Relaxed structures: Mo3Mn3Pt2

The amount of Ga in Mo3Mn3Pt2 was varied, by putting it in place of one Pt atom (site 1 of 2) in cells of 24 and 16 atoms. In each cell the atoms and the lattice relaxed.

Ga substituting for Pt (site 1 of 2) in Mo3Mn3Pt2 (P-6m2), 16.7% Ga, relaxed in PBEsol (VASP):
{"group": "R32", "cell": {"a": 9.411, "c": 12.66}, "sites": [["Ga", "3a", 0, 0, 0], ["Mn", "9d", 0, 0.4837, 0], ["Mn", "18f", 0.0006, 0.4873, 0.3329], ["Mo", "9e", 0, 0.1761, 0.5], ["Mo", "18f", 0, 0.1751, 0.8334], ["Pt", "6c", 0, 0, 0.3334], ["Pt", "9e", 0, 0.667, 0.5]]}

Ga substituting for Pt (site 1 of 2) in Mo3Mn3Pt2 (P-6m2), 25% Ga, spin-polarized, relaxed in PBEsol (VASP):
{"group": "P-6m2", "cell": {"a": 5.437, "c": 8.465}, "sites": [["Ga", "1e", "2/3", "1/3", 0], ["Mn", "3j", 0.1592, 0.3185, 0], ["Mn", "3k", 0.1511, 0.3022, 0.5], ["Mo", "6n", 0.3177, 0.1589, 0.2518], ["Pt", "1f", "2/3", "1/3", 0.5], ["Pt", "2h", "1/3", "2/3", 0.2509]]}
